Relaxed structures: BaNi2As2

In BaNi2As2, every Ni atom was replaced by Co or Pd. Each began in the structure of BaNi2As2, and the atoms and the lattice relaxed within its symmetry.

BaPd2As2 (C2/m), relaxed in PBE (GPAW):
{"group": "C2/m", "cell": {"a": 11.564, "b": 4.532, "c": 4.553, "beta": 113.08}, "sites": [["As", "4i", 0.1328, 0.5, 0.616], ["Ba", "2a", 0, 0, 0], ["Pd", "4i", 0.2485, 0, 0.7746]]}

BaPd2As2 (C2/m), held on the lattice of BaNi2As2, relaxed in PBE (GPAW):
{"group": "C2/m", "cell": {"a": 12.332, "b": 4.18, "c": 4.21, "beta": 109.4}, "sites": [["As", "4i", 0.1306, 0.5, 0.6312], ["Ba", "2a", 0, 0, 0], ["Pd", "4i", 0.2494, 0.5, 0.2482]]}
